Tetragonal KYNb2O6 from first principles

KYNb2O6 was built from KLaNb2O6 (I-42m; itself made from SrRuO3 by substitution) by replacing La by Y.

How was it computed?
The geometry is from r2SCAN (VASP, 520 eV cutoff) under symmetry constraints. Values from the machine-learned potential SevenNet-l3i5, LAK (VASP) and LDA (GPAW) follow a separate relaxation.

Computing times, on virtual CPUs of a shared Intel Xeon server
Method | k-points | One run
r2SCAN (VASP) | 8×8×8 | not given
r2SCAN (GPAW) | 8×8×8 | 5.4 min on 8 CPUs
LDA (GPAW) | 8×8×8 | 4 min on 6 CPUs
LAK (VASP) | 8×8×8 | not given
SevenNet-l3i5 | n/a | under 1 s on 1 CPU
One run is the wall time to compute the 10-atom cell from scratch, at fixed geometry with those k-points, plus any analysis of its bands, orbitals and charges, which differs between methods.

A machine-learned potential finds that this structure, once disturbed, distorts and gains at least 20 meV per atom. The density of states is a broadened average over interpolated bands, and can be 20% or more from the value at the Fermi level itself.

Where are the atoms?
{"space_group": "I-42m (No. 121)", "abc_angstrom": [5.577, 5.577, 8.071], "angles": [90, 90, 90], "sites": [["O", "8i", 0.1893, 0.1893, 0.2738], ["O", "4c", 0, 0.5, 0], ["K", "2a", 0, 0, 0], ["Nb", "4d", 0, 0.5, 0.25], ["Y", "2b", 0, 0, 0.5]]}

What does the calculation predict?
Method | Formation energy (eV/atom) | Volume per atom (Å³) | Density of states at E_F (states/eV per atom)
r2SCAN | −2.928 | 12.55 | 0.38
SevenNet-l3i5 | −2.564 | 13.02 | n/a
LAK | n/a | 12.88 | 0.41
LDA | −3.061 | 11.93 | 0.37

It has no band gap in r2SCAN, and the states at the Fermi level are mainly Nb d.

What is known of its stability?
At 0 K, SevenNet-l3i5 finds it unstable, with imaginary vibration at the zone centre (down to 144i cm⁻¹).